Trigonal Sc2Au4ZnGa from first principles

The starting structure is a calculated one from the Alexandria database (agm004800685).

r2SCAN: meta-GGA DFT (our DFT code), gave the structure
PBEsol: plane-wave DFT (our DFT code), relaxed for itself
PET-OMat-S: machine-learned potential, relaxed for itself
HISS: hybrid DFT (our DFT code), at the r2SCAN geometry

Computing times, on virtual CPUs of a shared AMD EPYC server
Method | k-points | One run
r2SCAN (our DFT code) | 10×10×10 | 1.8 min on 1 CPU
r2SCAN (VASP) | 10×10×10 | not given
PBEsol (our DFT code) | 10×10×10 | 71 s on 1 CPU
r2SCAN+SOC (our DFT code) | 10×10×10 | 1.7 min on 4 CPUs
HSE06 (our DFT code) | 10×10×10 | 56 s on 16 CPUs
HISS (our DFT code) | 10×10×10 | 46 s on 16 CPUs
PET-OMat-S | n/a | under 1 s on 1 CPU
One run is the wall time to compute the 8-atom cell from scratch, at fixed geometry with those k-points, plus any analysis of its bands, orbitals and charges, which differs between methods.

HISS tends to make a metal's bands too wide and its moments too large, so a GGA is often nearer to measurement. HISS is a doubly range-separated hybrid on PBE, with exact exchange only at middle range. The density of states is a broadened average over interpolated bands, and can be 20% or more from the value at the Fermi level itself.

data_Sc2Au4ZnGa
_symmetry_space_group_name_H-M 'R-3m'
_symmetry_Int_Tables_number 166
_cell_length_a 4.63
_cell_length_b 4.63
_cell_length_c 22.682
_cell_angle_alpha 90
_cell_angle_beta 90
_cell_angle_gamma 120
loop_
_atom_site_label
_atom_site_fract_x
_atom_site_fract_y
_atom_site_fract_z
Sc1 0 0 0.249
Zn1 0 0 0
Ga1 0 0 0.5
Au1 0 0 0.1227
Au2 0 0 0.373

Formation energy (eV/atom): r2SCAN gives −0.647, PBEsol gives −0.640, PET-OMat-S gives −0.628
Volume per atom (Å³): r2SCAN gives 17.54, PBEsol gives 17.15, PET-OMat-S gives 17.98
Bulk modulus (GPa): PBEsol gives 126, PET-OMat-S gives 106
Density of states at E_F (states/eV per atom): r2SCAN gives 0.44, PBEsol gives 0.46, HISS gives 0.35
Shear modulus (GPa): PBEsol gives 18, PET-OMat-S gives 15
Debye temperature from elasticity (K): PBEsol gives 158, PET-OMat-S gives 147
Highest phonon at Γ (cm⁻¹): PBEsol gives 225, PET-OMat-S gives 211

It has no band gap in r2SCAN. It has none in HSE06 or HISS either.

At 0 K, PBEsol finds no imaginary vibration at the zone centre, though PET-OMat-S finds a vibration that is very soft or unstable.